Relaxed structures: Sr2AuP

The crystal structure of Sr2AuP was changed from Fm-3m to R-3m or R3m. The composition was held, and the atoms and the lattice relaxed within each structure's symmetry.

Sr2AuP (Fm-3m), relaxed in rMS-RPBEl (VASP):
{"group": "Fm-3m", "cell": {"a": 7.601}, "sites": [["Au", "4a", 0, 0, 0], ["P", "4b", 0, 0, 0.5], ["Sr", "8c", 0.25, 0.25, 0.25]]}

Sr2AuP (Fm-3m), relaxed in BLYP (SIESTA):
{"group": "Fm-3m", "cell": {"a": 7.67}, "sites": [["Au", "4a", 0, 0, 0], ["P", "4b", 0, 0, 0.5], ["Sr", "8c", 0.25, 0.25, 0.25]]}

Sr2AuP (R-3m), relaxed in rMS-RPBEl (VASP):
{"group": "R-3m", "cell": {"a": 4.568, "c": 22.085}, "sites": [["Au", "3a", 0, 0, 0], ["P", "3b", 0, 0, 0.5], ["Sr", "6c", 0, 0, 0.2364]]}

Sr2AuP (R3m), relaxed in rMS-RPBEl (VASP):
{"group": "R3m", "cell": {"a": 4.502, "c": 22.948}, "sites": [["Au", "3a", 0, 0, 0.4312], ["P", "3a", 0, 0, 0.5963], ["Sr", "3a", 0, 0, 0.1955], ["Sr", "3a", 0, 0, 0.9989]]}

Sr2AuP (R3m), relaxed in BLYP (SIESTA):
{"group": "R3m", "cell": {"a": 4.49, "c": 23.048}, "sites": [["Au", "3a", 0, 0, 0.5687], ["P", "3a", 0, 0, 0.4039], ["Sr", "3a", 0, 0, 0.0003], ["Sr", "3a", 0, 0, 0.8052]]}
